Relaxed structures: WAlO4

The amount of Lu in WAlO4 was varied, by putting it in place of one W atom in cells of 48 and 24 atoms. In each cell the atoms and the lattice relaxed.

Lu substituting for W in WAlO4 (Cmmm), 12.5% Lu, relaxed in r2SCAN:
{"group": "Fmmm", "cell": {"a": 11.566, "b": 12.746, "c": 13.16}, "sites": [["Al", "16n", 0.1264, 0, 0.2555], ["Al", "16o", 0.1238, 0.2486, 0.5], ["Lu", "4b", 0, 0, 0.5], ["O", "8h", 0, 0.1461, 0], ["O", "8h", 0, 0.1648, 0.5], ["O", "16k", 0.25, 0.1009, 0.25], ["O", "16m", 0, 0.0993, 0.2571], ["O", "16n", 0.1231, 0, 0.1107], ["O", "16n", 0.145, 0, 0.3967], ["O", "16o", 0.2451, 0.152, 0], ["O", "32p", 0.125, 0.2468, 0.1466], ["W", "4a", 0, 0, 0], ["W", "8c", 0, 0.25, 0.25], ["W", "8f", 0.25, 0.25, 0.25], ["W", "8g", 0.238, 0, 0]]}

Lu substituting for W in WAlO4 (Cmmm), 12.5% Lu, relaxed in PBEsol:
{"group": "Fmmm", "cell": {"a": 11.535, "b": 12.764, "c": 13.187}, "sites": [["Al", "16n", 0.1263, 0, 0.2555], ["Al", "16o", 0.1239, 0.2486, 0.5], ["Lu", "4b", 0, 0, 0.5], ["O", "8h", 0, 0.1461, 0], ["O", "8h", 0, 0.1642, 0.5], ["O", "16k", 0.25, 0.101, 0.25], ["O", "16m", 0, 0.0995, 0.2571], ["O", "16n", 0.1227, 0, 0.1105], ["O", "16n", 0.1449, 0, 0.3967], ["O", "16o", 0.245, 0.1519, 0], ["O", "32p", 0.125, 0.2468, 0.1465], ["W", "4a", 0, 0, 0], ["W", "8c", 0, 0.25, 0.25], ["W", "8f", 0.25, 0.25, 0.25], ["W", "8g", 0.2378, 0, 0]]}

Lu substituting for W in WAlO4 (Cmmm), 12.5% Lu, relaxed in r2SCAN+SOC:
{"group": "Fmmm", "cell": {"a": 11.567, "b": 12.742, "c": 13.156}, "sites": [["Al", "16n", 0.1264, 0, 0.2555], ["Al", "16o", 0.1238, 0.2487, 0.5], ["Lu", "4b", 0, 0, 0.5], ["O", "8h", 0, 0.1461, 0], ["O", "8h", 0, 0.1647, 0.5], ["O", "16k", 0.25, 0.1009, 0.25], ["O", "16m", 0, 0.0993, 0.2571], ["O", "16n", 0.1232, 0, 0.1106], ["O", "16n", 0.1449, 0, 0.3967], ["O", "16o", 0.245, 0.152, 0], ["O", "32p", 0.125, 0.2468, 0.1466], ["W", "4a", 0, 0, 0], ["W", "8c", 0, 0.25, 0.25], ["W", "8f", 0.25, 0.25, 0.25], ["W", "8g", 0.2381, 0, 0]]}

Lu substituting for W in WAlO4 (Cmmm), 12.5% Lu, relaxed in HSE06:
{"group": "Fmmm", "cell": {"a": 11.545, "b": 12.722, "c": 13.155}, "sites": [["Al", "16n", 0.1266, 0, 0.2557], ["Al", "16o", 0.1238, 0.2487, 0.5], ["Lu", "4b", 0, 0, 0.5], ["O", "8h", 0, 0.1457, 0], ["O", "8h", 0, 0.1654, 0.5], ["O", "16k", 0.25, 0.1013, 0.25], ["O", "16m", 0, 0.0995, 0.2572], ["O", "16n", 0.1238, 0, 0.1102], ["O", "16n", 0.146, 0, 0.3973], ["O", "16o", 0.2449, 0.1519, 0], ["O", "32p", 0.125, 0.2468, 0.1472], ["W", "4a", 0, 0, 0], ["W", "8c", 0, 0.25, 0.25], ["W", "8f", 0.25, 0.25, 0.25], ["W", "8g", 0.2372, 0, 0]]}

Lu substituting for W in WAlO4 (Cmmm), 25% Lu, relaxed in r2SCAN:
{"group": "Immm", "cell": {"a": 6.416, "b": 6.538, "c": 11.867}, "sites": [["Al", "4i", 0, 0, 0.1304], ["Al", "4i", 0, 0, 0.3829], ["Lu", "2d", 0, 0.5, 0], ["O", "4e", 0.1966, 0, 0], ["O", "4f", 0.1814, 0, 0.5], ["O", "8l", 0, 0.2907, 0.1433], ["O", "8l", 0, 0.2986, 0.3763], ["O", "8m", 0.1989, 0, 0.2497], ["W", "2b", 0, 0.5, 0.5], ["W", "4j", 0, 0.5, 0.2507]]}

Lu substituting for W in WAlO4 (Cmmm), 25% Lu, relaxed in PBEsol:
{"group": "Immm", "cell": {"a": 6.422, "b": 6.563, "c": 11.818}, "sites": [["Al", "4i", 0, 0, 0.1299], ["Al", "4i", 0, 0, 0.3823], ["Lu", "2d", 0, 0.5, 0], ["O", "4e", 0.1967, 0, 0], ["O", "4f", 0.1819, 0, 0.5], ["O", "8l", 0, 0.291, 0.1432], ["O", "8l", 0, 0.2983, 0.3769], ["O", "8m", 0.1988, 0, 0.2494], ["W", "2b", 0, 0.5, 0.5], ["W", "4j", 0, 0.5, 0.2512]]}

Lu substituting for W in WAlO4 (Cmmm), 25% Lu, relaxed in r2SCAN+SOC:
{"group": "Immm", "cell": {"a": 6.413, "b": 6.536, "c": 11.868}, "sites": [["Al", "4i", 0, 0, 0.1304], ["Al", "4i", 0, 0, 0.3828], ["Lu", "2d", 0, 0.5, 0], ["O", "4e", 0.1964, 0, 0], ["O", "4f", 0.1815, 0, 0.5], ["O", "8l", 0, 0.2908, 0.1432], ["O", "8l", 0, 0.2988, 0.3761], ["O", "8m", 0.1988, 0, 0.2497], ["W", "2b", 0, 0.5, 0.5], ["W", "4j", 0, 0.5, 0.2505]]}

Lu substituting for W in WAlO4 (Cmmm), 25% Lu, relaxed in HSE06:
{"group": "Immm", "cell": {"a": 6.405, "b": 6.534, "c": 11.878}, "sites": [["Al", "4i", 0, 0, 0.131], ["Al", "4i", 0, 0, 0.3831], ["Lu", "2d", 0, 0.5, 0], ["O", "4e", 0.197, 0, 0], ["O", "4f", 0.1809, 0, 0.5], ["O", "8l", 0, 0.2922, 0.1446], ["O", "8l", 0, 0.2999, 0.3759], ["O", "8m", 0.1995, 0, 0.2493], ["W", "2b", 0, 0.5, 0.5], ["W", "4j", 0, 0.5, 0.2511]]}
